Crystal record: LaScTaNbO8 (C2)

This crystal was modelled from LaYNb2O8 (C2; itself made from LaNbO4 by substitution) by replacing Y by Sc, then replacing 50% of the Nb by Ta in an ordered pattern.

Structure relaxed by LDA in our DFT code. Also run on that structure: the hybrid HSE06 (our DFT code). Relaxed separately: the machine-learned potential MACE-MPA-0.

Computing times, on virtual CPUs of a shared Intel Xeon (Granite Rapids) server
Method | k-points | One run
LDA (our DFT code) | 6×6×7 | 3.3 min on 1 CPU
LAK (VASP) | 6×6×7 | not given
HSE06 (our DFT code) | 3×3×4 | 3 min on 2 CPUs
MACE-MPA-0 | n/a | under 1 s on 1 CPU
One run is the wall time to compute the 12-atom cell from scratch, at fixed geometry with those k-points, plus any analysis of its bands, orbitals and charges, which differs between methods.

data_LaScTaNbO8
_symmetry_space_group_name_H-M 'C2'
_symmetry_Int_Tables_number 5
_cell_length_a 6.896
_cell_length_b 10.763
_cell_length_c 5.008
_cell_angle_alpha 90
_cell_angle_beta 130.13
_cell_angle_gamma 90
loop_
_atom_site_label
_atom_site_fract_x
_atom_site_fract_y
_atom_site_fract_z
O1 0.2527 0.4731 0.5428
O2 0.2667 0.5342 0.0309
O3 0.3634 0.2834 0.1157
O4 0.1796 0.2053 0.4358
Sc1 0 0.6361 0.5
Ta1 0 0.9016 0
Nb1 0 0.1021 0.5
La1 0 0.3682 0

La has 8 O at 2.36 to 2.50 Å; Sc has 8 O at 2.15 to 2.38 Å; Ta has 6 O at 1.88 to 2.23 Å.

At 0 K, LDA finds no imaginary vibration at the zone centre.

Property | LDA | HSE06 | MACE-MPA-0
Band gap (eV) | 3.38 | 4.98 | n/a
Formation energy (eV/atom) | −3.446 | n/a | −3.242
Volume per atom (Å³) | 11.84 | n/a | 12.77
Bulk modulus (GPa) | 167 | n/a | 138
Shear modulus (GPa) | 59 | n/a | 32
Debye temperature from elasticity (K) | 430 | n/a | 324

In LDA the gap is indirect; the valence edge is mainly O p; the conduction edge is mainly Nb d.